Magnetic moments of BaFe4Cu5Sn4 (I4/mcm)

The starting structure is that of BaCu9Sn4 (I4/mcm), with the Cu on one of its sites replaced by Fe.

VASP relaxed the atoms and the lattice in PBE, with PBE PAW potentials (Fe_pv, Cu, Sn_d, Ba_sv_GW), a 520 eV cutoff, Gaussian smearing of 0.1 eV and 4×4×4 k-points along the computed cell's own vectors. The spins are collinear and spin–orbit coupling is left out, so no moment has an orbital part. An atom's moment is the part within a sphere round it, so the atoms' moments needn't add up to the cell's. In a test, such moments on V to Ni lay typically 0.2 to 0.4 μB from measured ordered moments. In a test, a search of spin orders like the one below ended with antiparallel spins for three in four known antiferromagnets, and with parallel ones for seven in eight ferromagnets.

Computing times, on virtual CPUs of a shared Intel Xeon server
Method | k-points | Work | Runs | Total CPU time
PBE (VASP) | 4×4×4 | 1 cell of 28 atoms, relaxed | 6 | 9.6 h
A total includes any relaxation, mostly from another method's geometry, and further runs for band edges, spin states, other properties or references, whose cells and meshes can differ.

The PBE formation energy is against the pure elements, each relaxed by the same method, and has no fitted corrections. In a test on known compounds, such values lay typically 0.05 eV per atom from measured enthalpies, and over 0.18 in one case of ten. It doesn't show whether the crystal is stable against other compounds.

Net spin moment of the 28-atom cell: PBE gives 0.00 μB
Formation energy: PBE gives −0.048 eV/atom
Volume: PBE gives 17.20 Å³ per atom

In PBE the state given has antiparallel spins that cancel, and no gap or one of under 0.1 eV. Its spins started with sizes of 3 μB on Fe. The crystal was first relaxed from a start with parallel spins, and two other patterns of signs were then tried at that geometry. The lower lay 19 meV per atom of Fe below the first state, so it was relaxed in its turn and is the one given. The first had parallel spins, with a net moment of 20.42 μB for this cell. An order that wasn't tried may lie lower. The relaxation kept the symmetry of the atoms and their starting spins. Any distortions of under 0.02 Å were then averaged out.

The crystal is tetragonal (I4/mcm). Its 28-atom cell in JSON:
{"lattice_angstrom": [[-4.341, 4.341, 6.3904], [4.341, -4.341, 6.3904], [4.341, 4.341, -6.3904]], "species": ["Fe", "Fe", "Fe", "Fe", "Fe", "Fe", "Fe", "Fe", "Cu", "Cu", "Cu", "Cu", "Cu", "Cu", "Cu", "Cu", "Cu", "Cu", "Sn", "Sn", "Sn", "Sn", "Sn", "Sn", "Sn", "Sn", "Ba", "Ba"], "fractional": [[0.0535, 0.1898, 0.2433], [0.9465, 0.8102, 0.7567], [0.5535, 0.3102, 0.8638], [0.4465, 0.6898, 0.1362], [0.8102, 0.0535, 0.8638], [0.1898, 0.9465, 0.1362], [0.6898, 0.5535, 0.2433], [0.3102, 0.4465, 0.7567], [0.4336, 0.9336, 0.7144], [0.2193, 0.7193, 0.2856], [0.9336, 0.2193, 0.5], [0.7193, 0.4336, 0.5], [0.5664, 0.0664, 0.2856], [0.7807, 0.2807, 0.7144], [0.0664, 0.7807, 0.5], [0.2807, 0.5664, 0.5], [0.0, 0.5, 0.5], [0.5, 0.0, 0.5], [0.0621, 0.5621, 0.8711], [0.691, 0.191, 0.1289], [0.5621, 0.691, 0.5], [0.191, 0.0621, 0.5], [0.9379, 0.4379, 0.1289], [0.309, 0.809, 0.8711], [0.4379, 0.309, 0.5], [0.809, 0.9379, 0.5], [0.75, 0.75, 0.0], [0.25, 0.25, 0.0]]}

Spin moments in μB, in the same order of atoms:
PBE: 2.54 2.54 −2.54 −2.54 2.54 2.54 −2.54 −2.54 0.00 0.00 0.00 0.00 0.00 0.00 0.00 0.00 0.00 0.00 0.00 0.00 0.00 0.00 0.00 0.00 0.00 0.00 0.00 0.00